Relaxed structures: InGa2AlP4

One point defect at a time was put into InGa2AlP4: Al vacancy; P-on-Al antisite; Ga vacancy (site 1 of 2). The perfect cell has 32 atoms. Its lattice was held, and the atoms relaxed.

A neutral Al vacancy in InGa2AlP4 (P3m1), 32-atom cell, spin-polarized, relaxed in r2SCAN:
{"group": "P3m1", "cell": {"a": 7.849, "c": 12.983}, "sites": [["Al", "3d", 0.3287, 0.1644, 0.0032], ["Ga", "1a", 0, 0, 0.2503], ["Ga", "1b", "1/3", "2/3", 0.4871], ["Ga", "3d", 0.3333, 0.1667, 0.4933], ["Ga", "3d", 0.5021, 0.0041, 0.2476], ["In", "1a", 0, 0, 0.747], ["In", "3d", 0.0206, 0.5103, 0.7489], ["P", "1a", 0, 0, 0.0666], ["P", "1a", 0, 0, 0.5517], ["P", "1b", "1/3", "2/3", 0.3038], ["P", "1b", "1/3", "2/3", 0.8529], ["P", "3d", 0.0027, 0.5014, 0.5515], ["P", "3d", 0.3329, 0.1664, 0.3105], ["P", "3d", 0.3368, 0.1684, 0.822], ["P", "3d", 0.5115, 0.023, 0.0671]]}

A neutral Al vacancy in InGa2AlP4 (P3m1), 32-atom cell, spin-polarized, relaxed in PBEsol (doubtful):
{"group": "P3m1", "cell": {"a": 7.829, "c": 12.937}, "sites": [["Al", "3d", 0.5006, 0.0012, 0.0062], ["Ga", "1a", 0, 0, 0.4876], ["Ga", "1c", "2/3", "1/3", 0.25], ["Ga", "3d", 0.0001, 0.5, 0.4929], ["Ga", "3d", 0.168, 0.336, 0.245], ["In", "1c", "2/3", "1/3", 0.7479], ["In", "3d", 0.1556, 0.3113, 0.7498], ["P", "1a", 0, 0, 0.3046], ["P", "1a", 0, 0, 0.858], ["P", "1c", "2/3", "1/3", 0.0665], ["P", "1c", "2/3", "1/3", 0.5518], ["P", "3d", 0.0003, 0.5002, 0.3093], ["P", "3d", 0.0042, 0.5021, 0.823], ["P", "3d", 0.1652, 0.3303, 0.5519], ["P", "3d", 0.1681, 0.3361, 0.0639]]}

A neutral P-on-Al antisite in InGa2AlP4 (P3m1), 32-atom cell, relaxed in r2SCAN:
{"group": "P3m1", "cell": {"a": 7.849, "c": 12.983}, "sites": [["Al", "3d", 0.5009, 0.0018, 0.0059], ["Ga", "1a", 0, 0, 0.4891], ["Ga", "1c", "2/3", "1/3", 0.2497], ["Ga", "3d", 0.0007, 0.5003, 0.492], ["Ga", "3d", 0.1676, 0.3352, 0.2482], ["In", "1c", "2/3", "1/3", 0.7457], ["In", "3d", 0.1648, 0.3296, 0.7496], ["P", "1a", 0, 0, 0.0158], ["P", "1a", 0, 0, 0.3054], ["P", "1a", 0, 0, 0.8386], ["P", "1c", "2/3", "1/3", 0.0666], ["P", "1c", "2/3", "1/3", 0.55], ["P", "3d", 0.0004, 0.5002, 0.3088], ["P", "3d", 0.1657, 0.3315, 0.5516], ["P", "3d", 0.1713, 0.3427, 0.0654], ["P", "3d", 0.5004, 0.0009, 0.8248]]}

A neutral P-on-Al antisite in InGa2AlP4 (P3m1), 32-atom cell, relaxed in PBEsol:
{"group": "P3m1", "cell": {"a": 7.829, "c": 12.937}, "sites": [["Al", "3d", 0.5012, 0.0025, 0.0058], ["Ga", "1a", 0, 0, 0.4891], ["Ga", "1c", "2/3", "1/3", 0.2507], ["Ga", "3d", 0.0011, 0.5005, 0.4922], ["Ga", "3d", 0.1674, 0.3348, 0.2485], ["In", "1c", "2/3", "1/3", 0.7447], ["In", "3d", 0.1645, 0.329, 0.7497], ["P", "1a", 0, 0, 0.017], ["P", "1a", 0, 0, 0.3051], ["P", "1a", 0, 0, 0.8402], ["P", "1c", "2/3", "1/3", 0.0672], ["P", "1c", "2/3", "1/3", 0.5492], ["P", "3d", 0.0007, 0.5003, 0.3084], ["P", "3d", 0.1655, 0.3309, 0.5518], ["P", "3d", 0.1696, 0.3392, 0.0649], ["P", "3d", 0.5006, 0.0012, 0.8243]]}

A neutral Ga vacancy (site 1 of 2) in InGa2AlP4 (P3m1), 32-atom cell, spin-polarized, relaxed in r2SCAN:
{"group": "P3m1", "cell": {"a": 7.849, "c": 12.983}, "sites": [["Al", "1a", 0, 0, 0.0088], ["Al", "3d", 0.5022, 0.0044, 0.0119], ["Ga", "1a", 0, 0, 0.492], ["Ga", "3d", 0.0022, 0.5011, 0.4883], ["Ga", "3d", 0.1666, 0.3332, 0.2487], ["In", "1c", "2/3", "1/3", 0.7445], ["In", "3d", 0.1671, 0.3343, 0.7478], ["P", "1a", 0, 0, 0.3092], ["P", "1a", 0, 0, 0.8264], ["P", "1c", "2/3", "1/3", 0.0721], ["P", "1c", "2/3", "1/3", 0.5483], ["P", "3d", 0.0064, 0.5032, 0.3076], ["P", "3d", 0.1666, 0.3331, 0.0663], ["P", "3d", 0.1667, 0.3334, 0.5515], ["P", "3d", 0.501, 0.002, 0.8278]]}

A neutral Ga vacancy (site 1 of 2) in InGa2AlP4 (P3m1), 32-atom cell, spin-polarized, relaxed in PBEsol (doubtful):
{"group": "P3m1", "cell": {"a": 7.829, "c": 12.937}, "sites": [["Al", "1a", 0, 0, 0.0099], ["Al", "3d", 0.5036, 0.0072, 0.0133], ["Ga", "1a", 0, 0, 0.4915], ["Ga", "3d", 0.0014, 0.5007, 0.4867], ["Ga", "3d", 0.1677, 0.3354, 0.2501], ["In", "1c", "2/3", "1/3", 0.7438], ["In", "3d", 0.1674, 0.3348, 0.7469], ["P", "1a", 0, 0, 0.3085], ["P", "1a", 0, 0, 0.8261], ["P", "1c", "2/3", "1/3", 0.079], ["P", "1c", "2/3", "1/3", 0.5483], ["P", "3d", 0.1668, 0.3336, 0.0667], ["P", "3d", 0.167, 0.334, 0.5504], ["P", "3d", 0.5012, 0.0024, 0.8281], ["P", "3d", 0.5025, 0.005, 0.3054]]}
